Computed properties of ZnSnO3 (Cm)

The starting structure is that of Ga2O3 (C2/m), with Ga replaced by equal parts of Zn and Sn in one ordered arrangement.

Method
The geometry is from PBE (420 eV cutoff) under symmetry constraints. Values from the machine-learned potential SevenNet-l3i5 follow a separate relaxation.

Computing times, on virtual CPUs of a shared Intel Xeon (Granite Rapids) server
Method | k-points | One run
PBE | 10×10×5 | 2.3 min on 2 CPUs
r2SCAN | 10×10×5 | 5.9 min on 1 CPU
SevenNet-l3i5 | n/a | under 1 s on 1 CPU
One run is the wall time to compute the 10-atom cell from scratch, at fixed geometry with those k-points, plus any analysis of its bands, orbitals and charges, which differs between methods.

The density of states is a broadened average over interpolated bands, and can be 20% or more from the value at the Fermi level itself.

Structure
The crystal is monoclinic (Cm). Its primitive cell in extended XYZ format, in Å:
10
Lattice="6.6672 -1.6318 0.042 6.6672 1.6318 0.042 -1.4646 0 6.0383" pbc="T T T"
O 6.24 0 1.604
O 5.644 0 4.548
O 1.492 0 3.367
O 10.411 0 2.634
O 9.774 0 5.418
O 1.929 0 0.731
Zn 3.724 0 4.244
Zn -0.058 0 4.775
Sn 8.386 0 2.065
Sn 11.807 0 1.227

Stability
At 0 K, SevenNet-l3i5 finds no imaginary vibration in a supercell of 80 atoms.

Properties
Method | Formation energy (eV/atom) | Volume per atom (Å³) | Bulk modulus (GPa) | Density of states at E_F (states/eV per atom)
PBE | −1.349 | 13.16 | n/a | 0.04
SevenNet-l3i5 | −1.372 | 13.22 | 92 | n/a

It has no band gap in PBE, and the states at the Fermi level are mainly O p. The force field rigid-ion Morse disagrees on the volume per atom, giving 12.21 Å³.

Experiment
A sample of this composition has been made, with a cell that fits R3c (quoted by Fan et al., 2014).